Relaxed structures: MoSSe

In MoSSe, one Se atom in 12 (site 3 of 3) was replaced by I or Bi. All runs used one cell of 36 atoms, in which the atoms and the lattice relaxed.

I substituting for Se (site 3 of 3) in MoSSe (P3m1), 1 in 12, relaxed in r2SCAN+D3(BJ) (VASP):
{"group": "P3m1", "cell": {"a": 6.489, "c": 19.147}, "sites": [["I", "1a", 0, 0, 0.575], ["Mo", "1a", 0, 0, 0.3262], ["Mo", "1b", "1/3", "2/3", 0.9963], ["Mo", "1c", "2/3", "1/3", 0.6811], ["Mo", "3d", 0.0001, 0.5001, 0.3262], ["Mo", "3d", 0.1703, 0.3405, 0.6817], ["Mo", "3d", 0.3334, 0.1667, 0.9964], ["S", "1a", 0, 0, 0.758], ["S", "1c", "2/3", "1/3", 0.0763], ["S", "1c", "2/3", "1/3", 0.9165], ["S", "3d", 0.0013, 0.5007, 0.7611], ["S", "3d", 0.1666, 0.3332, 0.9164], ["S", "3d", 0.1667, 0.3335, 0.0763], ["Se", "1b", "1/3", "2/3", 0.2386], ["Se", "1b", "1/3", "2/3", 0.4143], ["Se", "3d", 0.3333, 0.1666, 0.2385], ["Se", "3d", 0.3343, 0.1671, 0.4137], ["Se", "3d", 0.5002, 0.0003, 0.5929]]}

I substituting for Se (site 3 of 3) in MoSSe (P3m1), 1 in 12, relaxed in rev-vdW-DF2 (VASP):
{"group": "P3m1", "cell": {"a": 6.483, "c": 19.176}, "sites": [["I", "1a", 0, 0, 0.5747], ["Mo", "1a", 0, 0, 0.3257], ["Mo", "1b", "1/3", "2/3", 0.9962], ["Mo", "1c", "2/3", "1/3", 0.682], ["Mo", "3d", 0.0003, 0.5001, 0.3258], ["Mo", "3d", 0.1686, 0.3372, 0.6823], ["Mo", "3d", 0.3334, 0.1667, 0.9963], ["S", "1a", 0, 0, 0.7601], ["S", "1c", "2/3", "1/3", 0.0769], ["S", "1c", "2/3", "1/3", 0.9158], ["S", "3d", 0.0021, 0.5011, 0.7622], ["S", "3d", 0.1666, 0.3332, 0.9157], ["S", "3d", 0.1667, 0.3335, 0.0768], ["Se", "1b", "1/3", "2/3", 0.2372], ["Se", "1b", "1/3", "2/3", 0.4149], ["Se", "3d", 0.3334, 0.1667, 0.2371], ["Se", "3d", 0.3341, 0.1671, 0.4143], ["Se", "3d", 0.5003, 0.0006, 0.5923]]}

Bi substituting for Se (site 3 of 3) in MoSSe (P3m1), 1 in 12, spin-polarized, relaxed in r2SCAN+D3(BJ) (VASP):
{"group": "P3m1", "cell": {"a": 6.48, "c": 19.165}, "sites": [["Bi", "1a", 0, 0, 0.5709], ["Mo", "1a", 0, 0, 0.3256], ["Mo", "1b", "1/3", "2/3", 0.9955], ["Mo", "1c", "2/3", "1/3", 0.6832], ["Mo", "3d", 0.0007, 0.5004, 0.3251], ["Mo", "3d", 0.1658, 0.3317, 0.6843], ["Mo", "3d", 0.3333, 0.1667, 0.9955], ["S", "1a", 0, 0, 0.7621], ["S", "1c", "2/3", "1/3", 0.0755], ["S", "1c", "2/3", "1/3", 0.9158], ["S", "3d", 0.1666, 0.3333, 0.9157], ["S", "3d", 0.1667, 0.3334, 0.0754], ["S", "3d", 0.5001, 0.0003, 0.7625], ["Se", "1b", "1/3", "2/3", 0.2374], ["Se", "1b", "1/3", "2/3", 0.4133], ["Se", "3d", 0.3328, 0.1664, 0.2377], ["Se", "3d", 0.3351, 0.1676, 0.4127], ["Se", "3d", 0.5005, 0.0011, 0.5952]]}

Bi substituting for Se (site 3 of 3) in MoSSe (P3m1), 1 in 12, spin-polarized, relaxed in rev-vdW-DF2 (VASP):
{"group": "P3m1", "cell": {"a": 6.48, "c": 19.172}, "sites": [["Bi", "1a", 0, 0, 0.5704], ["Mo", "1a", 0, 0, 0.3254], ["Mo", "1b", "1/3", "2/3", 0.9952], ["Mo", "1c", "2/3", "1/3", 0.6839], ["Mo", "3d", 0.0008, 0.5004, 0.3247], ["Mo", "3d", 0.1659, 0.3318, 0.6851], ["Mo", "3d", 0.3333, 0.1667, 0.9953], ["S", "1a", 0, 0, 0.7636], ["S", "1c", "2/3", "1/3", 0.0759], ["S", "1c", "2/3", "1/3", 0.9148], ["S", "3d", 0.1666, 0.3333, 0.9148], ["S", "3d", 0.1667, 0.3334, 0.0759], ["S", "3d", 0.5, 0.0001, 0.7639], ["Se", "1b", "1/3", "2/3", 0.236], ["Se", "1b", "1/3", "2/3", 0.4141], ["Se", "3d", 0.3328, 0.1664, 0.2364], ["Se", "3d", 0.3353, 0.1676, 0.4134], ["Se", "3d", 0.5005, 0.0011, 0.5948]]}
